Pb3Cd2S5 (R-3m)

The starting structure is that of PbS (Fm-3m), with 2/5 of the Pb replaced by Cd in one ordered arrangement.

We optimised the atoms and lattice with plane-wave HSE06 in VASP, keeping the symmetry. We then ran TM (VASP) on the result. For comparison we relaxed it with r2SCAN (VASP) and the machine-learned potential MACE-MPA-0.

Computing times, on virtual CPUs of a shared Intel Xeon server
Method | k-points | One run
HSE06 (VASP) | 3×3×3 | 6.3 min on 8 CPUs
r2SCAN (VASP) | 7×7×7 | 4 min on 4 CPUs
TM (VASP) | 7×7×7 | 5.1 min on 2 CPUs
LAK (VASP) | 7×7×7 | 27 min on 2 CPUs
MACE-MPA-0 | n/a | under 1 s on 1 CPU
One run is the wall time to compute the 10-atom cell from scratch, at fixed geometry with those k-points, plus any analysis of its bands, orbitals and charges, which differs between methods. Semilocal runs correct the energies, forces and stresses of HSE06 (VASP) for a coarse k-mesh, and a single run's time leaves them out.

Spin-orbit coupling is left out of the properties listed below, though the crystal holds Pb. The formation energy's elemental references include the S8 molecule. TM is Tao and Mo's meta-GGA, which comes from an expansion of the density matrix. TM typically makes a semiconductor's gap 1.0 eV too narrow. The HSE06 k-mesh is coarse, which can put its gap about 0.1 eV off.

Property | Method and value
Band gap (eV) | HSE06 gives 1.46, r2SCAN gives 1.24, TM gives 0.98
Formation energy (eV/atom) | HSE06 gives −0.560, r2SCAN gives −0.675, MACE-MPA-0 gives −0.520
Volume per atom (Å³) | HSE06 gives 23.88, r2SCAN gives 23.97, MACE-MPA-0 gives 24.32
Bulk modulus (GPa) | MACE-MPA-0 gives 58
Harmonic-mean hole mass (m_e) | r2SCAN gives 0.59

In HSE06 the gap is direct.

At 0 K, MACE-MPA-0 finds no imaginary vibration in a supercell of 40 atoms.

data_Pb3Cd2S5
_symmetry_space_group_name_H-M 'R-3m'
_symmetry_Int_Tables_number 166
_cell_length_a 4.072
_cell_length_b 4.072
_cell_length_c 49.888
_cell_angle_alpha 90
_cell_angle_beta 90
_cell_angle_gamma 120
loop_
_atom_site_label
_atom_site_fract_x
_atom_site_fract_y
_atom_site_fract_z
S1 0 0 0.2973
S2 0 0 0.095
S3 0 0 0.5
Cd1 0 0 0.3989
Pb1 0 0 0
Pb2 0 0 0.2023

Cd has 6 S at 2.77 Å; Pb has 6 S at 2.95 to 2.96 Å.